Relaxed structures: WMo3Te8

In WMo3Te8, every Mo atom was replaced by Ti, Zr or Sn. Each began in the structure of WMo3Te8, and the atoms and the lattice relaxed within its symmetry.

WSn3Te8 (P-6m2), held on the lattice of WMo3Te8, relaxed in rVV10:
{"group": "P-6m2", "cell": {"a": 3.598, "c": 28.465}, "sites": [["Sn", "1a", 0, 0, 0], ["Sn", "2h", "1/3", "2/3", 0.2552], ["Te", "2g", 0, 0, 0.175], ["Te", "2g", 0, 0, 0.3335], ["Te", "2h", "1/3", "2/3", 0.0797], ["Te", "2h", "1/3", "2/3", 0.437], ["W", "1b", 0, 0, 0.5]]}
